Relaxed structures: Hf3ZrS8

One point defect at a time was put into Hf3ZrS8: S vacancy (site 3 of 4); S vacancy (site 4 of 4); Hf vacancy (site 2 of 2). The perfect cell has 24 atoms. Its lattice was held, and the atoms relaxed.

A neutral S vacancy (site 3 of 4) in Hf3ZrS8 (C2/m), 24-atom cell, spin-polarized, relaxed in PBE+D3(BJ) (VASP):
23
Lattice="-1.5742 3.6109 6.0434 1.5742 3.6109 -6.0434 -10.3317 -1.8054 -5.9134" pbc="T T T"
S -8.373 1.805 -7.587
S -2.878 1.806 -6.149
Zr -10.299 1.805 -5.906
S -5.927 3.631 -5.852
S -9.168 -0.012 -4.511
Hf -4.795 1.806 -4.473
S -9.165 3.622 -4.51
S -0.374 3.609 -4.381
S -3.668 -0.014 -3.096
S -3.669 3.626 -3.096
S -6.721 1.806 -2.802
S -9.969 1.805 -1.535
Hf -5.544 0.051 -1.411
S -1.149 1.815 -1.389
Hf -5.545 3.562 -1.412
S -1.147 5.406 -1.387
S -4.378 1.806 -0.064
S -7.501 3.592 0.191
Hf -6.313 1.806 1.531
S -1.932 3.611 1.656
Hf -0.79 1.806 3.022
Hf -0.789 5.415 3.021
Zr -1.578 3.61 6.04

A neutral S vacancy (site 4 of 4) in Hf3ZrS8 (C2/m), 24-atom cell, spin-polarized, relaxed in PBE+D3(BJ) (VASP):
23
Lattice="-1.5742 3.6109 6.0434 1.5742 3.6109 -6.0434 -10.3317 -1.8054 -5.9134" pbc="T T T"
Hf -9.54 -0.001 -8.923
S -8.378 1.84 -7.597
S -2.849 1.796 -6.122
Zr -10.308 1.843 -5.93
Zr -10.312 5.377 -5.931
S -5.907 3.611 -5.838
Hf -4.768 1.807 -4.466
S -9.153 3.612 -4.52
S -0.335 3.617 -4.393
S -3.626 0.001 -3.094
S -3.641 3.61 -3.087
Hf 0.69 5.416 -2.968
S -6.709 1.794 -2.826
S -6.707 5.428 -2.825
S -9.953 1.771 -1.553
Hf -5.588 3.611 -1.453
Hf -5.554 0.001 -1.443
S -1.12 1.806 -1.363
S -1.197 5.415 -1.381
S -4.424 1.816 -0.081
S -7.505 3.611 0.214
Hf -6.341 1.805 1.576
S -1.908 3.605 1.65

A neutral Hf vacancy (site 2 of 2) in Hf3ZrS8 (C2/m), 24-atom cell, spin-polarized, relaxed in PBE+D3(BJ) (VASP):
23
Lattice="-1.5742 3.6109 6.0434 1.5742 3.6109 -6.0434 -10.3317 -1.8054 -5.9134" pbc="T T T"
Hf -9.543 -0.001 -8.933
S -8.393 1.807 -7.576
S -2.915 1.801 -6.135
S -5.867 3.613 -5.801
S -9.183 0.003 -4.518
Hf -4.774 1.807 -4.47
S -9.169 3.606 -4.516
S -0.364 3.607 -4.382
S -3.683 0.001 -3.135
S -3.604 3.611 -3.091
Hf 0.783 5.415 -3.021
S -6.631 1.812 -2.802
S -6.628 5.412 -2.803
S -9.964 1.802 -1.536
S -1.149 1.802 -1.39
Hf -5.558 3.611 -1.446
S -1.152 5.418 -1.387
S -4.487 1.813 -0.09
Zr -0.002 3.61 -0.001
Zr -11.901 1.805 0.132
S -7.516 3.612 0.196
Hf -6.346 1.806 1.573
S -1.952 3.613 1.662
